Relaxed structures: HfTiGe2O8

In HfTiGe2O8, every Ti atom was replaced by Zr or Sn. Each began in the structure of HfTiGe2O8, and the atoms and the lattice relaxed within its symmetry.

HfTiGe2O8 (Cm), relaxed in HSE03:
{"group": "Cm", "cell": {"a": 10.472, "b": 3.767, "c": 7.513, "beta": 110.92}, "sites": [["Ge", "2a", 0.2644, 0.5, 0.1339], ["Ge", "2a", 0.4876, 0.5, 0.4969], ["Hf", "2a", 0.0103, 0, 0.9989], ["O", "2a", 0.0331, 0.5, 0.5184], ["O", "2a", 0.0748, 0.5, 0.0349], ["O", "2a", 0.1821, 0, 0.5945], ["O", "2a", 0.2288, 0, 0.1112], ["O", "2a", 0.2923, 0.5, 0.3965], ["O", "2a", 0.2923, 0.5, 0.8948], ["O", "2a", 0.4448, 0.5, 0.7134], ["O", "2a", 0.4541, 0.5, 0.2351], ["Ti", "2a", 0.2354, 0.5, 0.6214]]}

HfZrGe2O8 (Cm), relaxed in HSE06:
{"group": "Cm", "cell": {"a": 10.745, "b": 3.827, "c": 7.605, "beta": 110.83}, "sites": [["Ge", "2a", 0.0185, 0, 0.5069], ["Ge", "2a", 0.2317, 0, 0.8683], ["Hf", "2a", 0.4828, 0.5, 0.9954], ["O", "2a", 0.044, 0, 0.7648], ["O", "2a", 0.0502, 0, 0.2819], ["O", "2a", 0.1982, 0, 0.0919], ["O", "2a", 0.2057, 0, 0.6105], ["O", "2a", 0.2706, 0.5, 0.8887], ["O", "2a", 0.3313, 0.5, 0.4111], ["O", "2a", 0.4195, 0, 0.9643], ["O", "2a", 0.4803, 0, 0.4869], ["Zr", "2a", 0.2672, 0, 0.3793]]}

HfZrGe2O8 (Cm), relaxed in PBEsol:
{"group": "Cm", "cell": {"a": 10.795, "b": 3.824, "c": 7.623, "beta": 110.76}, "sites": [["Ge", "2a", 0.0184, 0, 0.5069], ["Ge", "2a", 0.2319, 0, 0.8684], ["Hf", "2a", 0.4835, 0.5, 0.9962], ["O", "2a", 0.0438, 0, 0.7659], ["O", "2a", 0.0504, 0, 0.2811], ["O", "2a", 0.1974, 0, 0.0922], ["O", "2a", 0.2058, 0, 0.6095], ["O", "2a", 0.2724, 0.5, 0.8895], ["O", "2a", 0.3309, 0.5, 0.4103], ["O", "2a", 0.4202, 0, 0.9653], ["O", "2a", 0.4789, 0, 0.4862], ["Zr", "2a", 0.2663, 0, 0.3785]]}

HfZrGe2O8 (Cm), relaxed in HSE03:
{"group": "Cm", "cell": {"a": 10.752, "b": 3.828, "c": 7.607, "beta": 110.83}, "sites": [["Ge", "2a", 0.0185, 0, 0.5069], ["Ge", "2a", 0.2318, 0, 0.8683], ["Hf", "2a", 0.4828, 0.5, 0.9955], ["O", "2a", 0.0441, 0, 0.7649], ["O", "2a", 0.0502, 0, 0.2818], ["O", "2a", 0.1981, 0, 0.0919], ["O", "2a", 0.2056, 0, 0.6104], ["O", "2a", 0.2707, 0.5, 0.8888], ["O", "2a", 0.3313, 0.5, 0.4111], ["O", "2a", 0.4196, 0, 0.9643], ["O", "2a", 0.4802, 0, 0.4869], ["Zr", "2a", 0.2671, 0, 0.3793]]}

HfSnGe2O8 (Cm), relaxed in HSE06:
{"group": "Cm", "cell": {"a": 10.569, "b": 3.844, "c": 7.609, "beta": 111.09}, "sites": [["Ge", "2a", 0.2657, 0.5, 0.1303], ["Ge", "2a", 0.4841, 0.5, 0.4945], ["Hf", "2a", 0.0156, 0, 0.0053], ["O", "2a", 0.0227, 0.5, 0.5146], ["O", "2a", 0.0765, 0.5, 0.0345], ["O", "2a", 0.1763, 0, 0.592], ["O", "2a", 0.2294, 0, 0.112], ["O", "2a", 0.2934, 0.5, 0.3887], ["O", "2a", 0.2989, 0.5, 0.9069], ["O", "2a", 0.4471, 0.5, 0.7161], ["O", "2a", 0.4564, 0.5, 0.2362], ["Sn", "2a", 0.2337, 0.5, 0.6189]]}

HfSnGe2O8 (Cm), relaxed in PBEsol:
{"group": "Cm", "cell": {"a": 10.627, "b": 3.853, "c": 7.634, "beta": 111.04}, "sites": [["Ge", "2a", 0.2655, 0.5, 0.1297], ["Ge", "2a", 0.484, 0.5, 0.4944], ["Hf", "2a", 0.0155, 0, 0.0054], ["O", "2a", 0.0229, 0.5, 0.5147], ["O", "2a", 0.076, 0.5, 0.034], ["O", "2a", 0.176, 0, 0.5924], ["O", "2a", 0.2278, 0, 0.111], ["O", "2a", 0.2937, 0.5, 0.3889], ["O", "2a", 0.3004, 0.5, 0.9075], ["O", "2a", 0.4473, 0.5, 0.7175], ["O", "2a", 0.4567, 0.5, 0.2351], ["Sn", "2a", 0.2341, 0.5, 0.6195]]}

HfSnGe2O8 (Cm), relaxed in r2SCAN:
{"group": "Cm", "cell": {"a": 10.568, "b": 3.849, "c": 7.621, "beta": 111.13}, "sites": [["Ge", "2a", 0.2659, 0.5, 0.1302], ["Ge", "2a", 0.4839, 0.5, 0.4943], ["Hf", "2a", 0.0157, 0, 0.0054], ["O", "2a", 0.0218, 0.5, 0.5141], ["O", "2a", 0.0762, 0.5, 0.0341], ["O", "2a", 0.1765, 0, 0.5925], ["O", "2a", 0.2298, 0, 0.1121], ["O", "2a", 0.2928, 0.5, 0.3881], ["O", "2a", 0.2988, 0.5, 0.9071], ["O", "2a", 0.4476, 0.5, 0.7166], ["O", "2a", 0.4573, 0.5, 0.2365], ["Sn", "2a", 0.2337, 0.5, 0.619]]}

HfSnGe2O8 (Cm), relaxed in HSE03:
{"group": "Cm", "cell": {"a": 10.576, "b": 3.845, "c": 7.612, "beta": 111.09}, "sites": [["Ge", "2a", 0.2657, 0.5, 0.1302], ["Ge", "2a", 0.4841, 0.5, 0.4945], ["Hf", "2a", 0.0156, 0, 0.0053], ["O", "2a", 0.0228, 0.5, 0.5146], ["O", "2a", 0.0765, 0.5, 0.0345], ["O", "2a", 0.1763, 0, 0.592], ["O", "2a", 0.2293, 0, 0.1119], ["O", "2a", 0.2935, 0.5, 0.3887], ["O", "2a", 0.299, 0.5, 0.9069], ["O", "2a", 0.4471, 0.5, 0.7162], ["O", "2a", 0.4564, 0.5, 0.2361], ["Sn", "2a", 0.2338, 0.5, 0.619]]}

HfZrGe2O8 (Cm), held on the lattice of HfTiGe2O8, relaxed in HSE06:
{"group": "Cm", "cell": {"a": 10.464, "b": 3.765, "c": 7.51, "beta": 110.92}, "sites": [["Ge", "2a", 0.2695, 0.5, 0.1323], ["Ge", "2a", 0.4802, 0.5, 0.4925], ["Hf", "2a", 0.0175, 0, 0.0043], ["O", "2a", 0.0147, 0.5, 0.5108], ["O", "2a", 0.0797, 0.5, 0.0321], ["O", "2a", 0.1695, 0, 0.5925], ["O", "2a", 0.2343, 0, 0.1135], ["O", "2a", 0.2899, 0.5, 0.3868], ["O", "2a", 0.3006, 0.5, 0.908], ["O", "2a", 0.4511, 0.5, 0.7183], ["O", "2a", 0.4603, 0.5, 0.2379], ["Zr", "2a", 0.2326, 0.5, 0.621]]}

HfZrGe2O8 (Cm), held on the lattice of HfTiGe2O8, relaxed in PBEsol:
{"group": "Cm", "cell": {"a": 10.516, "b": 3.766, "c": 7.534, "beta": 110.85}, "sites": [["Ge", "2a", 0.2695, 0.5, 0.1323], ["Ge", "2a", 0.4802, 0.5, 0.4923], ["Hf", "2a", 0.0169, 0, 0.0035], ["O", "2a", 0.016, 0.5, 0.5113], ["O", "2a", 0.0793, 0.5, 0.0312], ["O", "2a", 0.1697, 0, 0.5934], ["O", "2a", 0.2326, 0, 0.1128], ["O", "2a", 0.2898, 0.5, 0.3876], ["O", "2a", 0.3013, 0.5, 0.9078], ["O", "2a", 0.4509, 0.5, 0.7189], ["O", "2a", 0.4605, 0.5, 0.2369], ["Zr", "2a", 0.2333, 0.5, 0.6219]]}

HfZrGe2O8 (Cm), held on the lattice of HfTiGe2O8, relaxed in r2SCAN:
{"group": "Cm", "cell": {"a": 10.47, "b": 3.77, "c": 7.526, "beta": 110.95}, "sites": [["Ge", "2a", 0.2698, 0.5, 0.1324], ["Ge", "2a", 0.4798, 0.5, 0.4922], ["Hf", "2a", 0.0177, 0, 0.0043], ["O", "2a", 0.0136, 0.5, 0.5102], ["O", "2a", 0.0796, 0.5, 0.0317], ["O", "2a", 0.1692, 0, 0.5928], ["O", "2a", 0.2348, 0, 0.1138], ["O", "2a", 0.2892, 0.5, 0.3862], ["O", "2a", 0.3007, 0.5, 0.9084], ["O", "2a", 0.4519, 0.5, 0.7187], ["O", "2a", 0.4611, 0.5, 0.2382], ["Zr", "2a", 0.2327, 0.5, 0.6212]]}

HfZrGe2O8 (Cm), held on the lattice of HfTiGe2O8, relaxed in HSE03:
{"group": "Cm", "cell": {"a": 10.471, "b": 3.767, "c": 7.513, "beta": 110.92}, "sites": [["Ge", "2a", 0.2695, 0.5, 0.1323], ["Ge", "2a", 0.4802, 0.5, 0.4925], ["Hf", "2a", 0.0175, 0, 0.0043], ["O", "2a", 0.0148, 0.5, 0.5108], ["O", "2a", 0.0797, 0.5, 0.0323], ["O", "2a", 0.1696, 0, 0.5924], ["O", "2a", 0.2342, 0, 0.1134], ["O", "2a", 0.29, 0.5, 0.3869], ["O", "2a", 0.3006, 0.5, 0.9079], ["O", "2a", 0.4511, 0.5, 0.7183], ["O", "2a", 0.4602, 0.5, 0.2378], ["Zr", "2a", 0.2327, 0.5, 0.621]]}
